Relaxed structures: Mn4N

The amount of Bi in Mn4N was varied, by putting it in place of one Mn atom (12-fold site) in cells of 40, 20 and 10 atoms. In each cell the atoms and the lattice relaxed.

Mn4N (Pm-3m), spin-polarized, relaxed in PBEsol:
{"group": "Pm-3m", "cell": {"a": 3.685}, "sites": [["Mn", "1a", 0, 0, 0], ["Mn", "3c", 0, 0.5, 0.5], ["N", "1b", 0.5, 0.5, 0.5]]}

Bi substituting for Mn (12-fold site) in Mn4N (Pm-3m), 3.12% Bi, spin-polarized, relaxed in PBEsol (doubtful):
{"group": "Pm-3m", "cell": {"a": 7.453}, "sites": [["Bi", "1a", 0, 0, 0], ["Mn", "1b", 0.5, 0.5, 0.5], ["Mn", "3c", 0, 0.5, 0.5], ["Mn", "3d", 0, 0, 0.5], ["Mn", "12i", 0, 0.2744, 0.2744], ["Mn", "12j", 0.2534, 0.2534, 0.5], ["N", "8g", 0.2481, 0.2481, 0.2481]]}

Bi substituting for Mn (12-fold site) in Mn4N (Pm-3m), 6.25% Bi, spin-polarized, relaxed in PBEsol (doubtful):
{"group": "Im-3m", "cell": {"a": 7.458}, "sites": [["Bi", "2a", 0, 0, 0], ["Mn", "6b", 0, 0, 0.5], ["Mn", "24h", 0, 0.2624, 0.2624], ["N", "8c", 0.25, 0.25, 0.25]]}

Bi substituting for Mn (12-fold site) in Mn4N (Pm-3m), 12.5% Bi, spin-polarized, relaxed in PBEsol (doubtful):
{"group": "Fm-3m", "cell": {"a": 7.563}, "sites": [["Bi", "4a", 0, 0, 0], ["Mn", "4b", 0, 0, 0.5], ["Mn", "24d", 0, 0.25, 0.25], ["N", "8c", 0.25, 0.25, 0.25]]}
